Computed properties of CaAl2Se4 (I-42m)

This crystal was derived from MgAl2Se4 (I-42m) by replacing Mg by Ca.

How was it computed?
Structure relaxed by r2SCAN in the program VASP. Also run on that structure: the hybrid HSE06 (VASP). Relaxed separately: PBEsol (VASP) and the machine-learned potential PET-OMAD-S.

Computing times, on virtual CPUs of a shared Intel Xeon server
Method | k-points | One run
r2SCAN (VASP) | 7×7×7 | 4.2 min on 2 CPUs
PBEsol (VASP) | 7×7×7 | 1.7 min on 1 CPU
TASK (VASP) | 7×7×7 | 8.9 min on 1 CPU
HSE06 (VASP) | 6×6×6 | 4.5 min on 16 CPUs
HSE06+BSE (VASP) | 6×6×6 | 28 min on 16 CPUs
PET-OMAD-S | n/a | under 1 s on 1 CPU
One run is the wall time to compute the 7-atom cell from scratch, at fixed geometry with those k-points, plus any analysis of its bands, orbitals and charges, which differs between methods. HSE06 (VASP) takes its exact exchange from every second k-point along each axis. The time of a method with +BSE in its name includes its semilocal bands and screening, but not the run whose gap it borrows.

Where are the atoms?
The crystal is tetragonal (I-42m). Its primitive cell in POSCAR format:
CaAl2Se4
1.0
0 -5.4502 0
-5.4502 0 0
2.7251 -2.7251 -6.7478
Ca Al Se
1 2 4
Direct
0 0 0
0.25 0.25 0.5
0.75 0.75 0.5
0.5885 0.4115 0.2873
0.8758 0.5885 0.7127
0.1242 0.8758 0.2873
0.4115 0.1242 0.7127

Ca has 4 Se at 2.83 Å; Al has 4 Se at 2.41 Å.

What does the calculation predict?
Property | r2SCAN | HSE06 | PBEsol | PET-OMAD-S
Band gap (eV) | 2.21 | 2.66 | 1.62 | n/a
Formation energy (eV/atom) | −1.295 | n/a | −1.067 | −1.066
Volume per atom (Å³) | 28.64 | n/a | 28.01 | 27.93
Harmonic-mean electron mass (m_e) | 0.252 | n/a | 0.225 | n/a
Harmonic-mean hole mass (m_e) | 1.17 | n/a | 1.16 | n/a
Highest TO phonon at Γ (cm⁻¹) | n/a | n/a | 415 | 412

In r2SCAN the gap is indirect; the valence edge is mainly Se p. TASK in the program VASP disagrees on the band gap, giving 3.68 eV. Excitons were added by the Bethe-Salpeter equation (HSE06+BSE, in VASP), on r2SCAN bands moved rigidly to the gap of HSE06. The equation's k-mesh and limited bands can put its refractive index 5% off, or 10% near the absorption edge. HSE06's gap is often 1 to 3 eV too narrow in a wide-gap crystal, and about 1 eV in a thin film, which puts the excitons too low by as much, and an index up to 15% too high. In HSE06+BSE, the mean refractive index at 589 nm is 2.45.

What has been measured?
A sample of this composition has been made, with a cell that fits Cccm (Klee et al., 1978).

What is known of its stability?
At 0 K, PBEsol finds almost no stiffness against one strain.